Relaxed structures: RhPd12Ag3

One point defect at a time was put into RhPd12Ag3: Pd vacancy (site 3 of 5); Ag vacancy (site 1 of 2). The perfect cell has 32 atoms. Its lattice was held, and the atoms relaxed.

RhPd12Ag3 (P4/mmm), spin-polarized, relaxed in r2SCAN:
{"group": "P4/mmm", "cell": {"a": 3.933, "c": 15.802}, "sites": [["Ag", "1b", 0, 0, 0.5], ["Ag", "2g", 0, 0, 0.248], ["Pd", "1c", 0.5, 0.5, 0], ["Pd", "1d", 0.5, 0.5, 0.5], ["Pd", "2h", 0.5, 0.5, 0.2473], ["Pd", "4i", 0, 0.5, 0.1207], ["Pd", "4i", 0, 0.5, 0.3739], ["Rh", "1a", 0, 0, 0]]}

RhPd12Ag3 (P4/mmm), spin-polarized, relaxed in PBEsol:
{"group": "P4/mmm", "cell": {"a": 3.898, "c": 15.624}, "sites": [["Ag", "1b", 0, 0, 0.5], ["Ag", "2g", 0, 0, 0.2477], ["Pd", "1c", 0.5, 0.5, 0], ["Pd", "1d", 0.5, 0.5, 0.5], ["Pd", "2h", 0.5, 0.5, 0.248], ["Pd", "4i", 0, 0.5, 0.1207], ["Pd", "4i", 0, 0.5, 0.374], ["Rh", "1a", 0, 0, 0]]}

A neutral Pd vacancy (site 3 of 5) in RhPd12Ag3 (P4/mmm), 32-atom cell, spin-polarized, relaxed in r2SCAN:
{"group": "I4mm", "cell": {"a": 5.563, "c": 31.604}, "sites": [["Ag", "4b", 0, 0.5, 0.1239], ["Ag", "4b", 0, 0.5, 0.2494], ["Ag", "4b", 0, 0.5, 0.376], ["Pd", "2a", 0, 0, 0.001], ["Pd", "2a", 0, 0, 0.2492], ["Pd", "2a", 0, 0, 0.3761], ["Pd", "2a", 0, 0, 0.5002], ["Pd", "2a", 0, 0, 0.624], ["Pd", "2a", 0, 0, 0.7494], ["Pd", "2a", 0, 0, 0.8765], ["Pd", "8c", 0.2479, 0.2479, 0.1861], ["Pd", "8c", 0.2491, 0.2491, 0.061], ["Pd", "8c", 0.2499, 0.2499, 0.8127], ["Pd", "8c", 0.25, 0.25, 0.44], ["Rh", "4b", 0, 0.5, 0.0007]]}

A neutral Pd vacancy (site 3 of 5) in RhPd12Ag3 (P4/mmm), 32-atom cell, spin-polarized, relaxed in PBEsol:
{"group": "I4mm", "cell": {"a": 5.512, "c": 31.249}, "sites": [["Ag", "4b", 0, 0.5, 0.1237], ["Ag", "4b", 0, 0.5, 0.2494], ["Ag", "4b", 0, 0.5, 0.3763], ["Pd", "2a", 0, 0, 0.0007], ["Pd", "2a", 0, 0, 0.2493], ["Pd", "2a", 0, 0, 0.3759], ["Pd", "2a", 0, 0, 0.5001], ["Pd", "2a", 0, 0, 0.6243], ["Pd", "2a", 0, 0, 0.7496], ["Pd", "2a", 0, 0, 0.8762], ["Pd", "8c", 0.2479, 0.2479, 0.1861], ["Pd", "8c", 0.249, 0.249, 0.061], ["Pd", "8c", 0.2499, 0.2499, 0.4401], ["Pd", "8c", 0.25, 0.25, 0.8128], ["Rh", "4b", 0, 0.5, 0.0007]]}

A neutral Ag vacancy (site 1 of 2) in RhPd12Ag3 (P4/mmm), 32-atom cell, spin-polarized, relaxed in r2SCAN:
{"group": "I4/mmm", "cell": {"a": 5.563, "c": 31.604}, "sites": [["Ag", "2b", 0, 0, 0.5], ["Ag", "4e", 0, 0, 0.1251], ["Ag", "4e", 0, 0, 0.3763], ["Pd", "4c", 0, 0.5, 0], ["Pd", "4d", 0, 0.5, 0.25], ["Pd", "8g", 0, 0.5, 0.1247], ["Pd", "16m", 0.2453, 0.2453, 0.0606], ["Pd", "16m", 0.2494, 0.2494, 0.311], ["Rh", "4e", 0, 0, 0.2498]]}

A neutral Ag vacancy (site 1 of 2) in RhPd12Ag3 (P4/mmm), 32-atom cell, spin-polarized, relaxed in PBEsol:
{"group": "I4/mmm", "cell": {"a": 5.512, "c": 31.249}, "sites": [["Ag", "2b", 0, 0, 0.5], ["Ag", "4e", 0, 0, 0.1252], ["Ag", "4e", 0, 0, 0.3761], ["Pd", "4c", 0, 0.5, 0], ["Pd", "4d", 0, 0.5, 0.25], ["Pd", "8g", 0, 0.5, 0.1243], ["Pd", "16m", 0.2455, 0.2455, 0.0606], ["Pd", "16m", 0.2494, 0.2494, 0.3111], ["Rh", "4e", 0, 0, 0.2498]]}
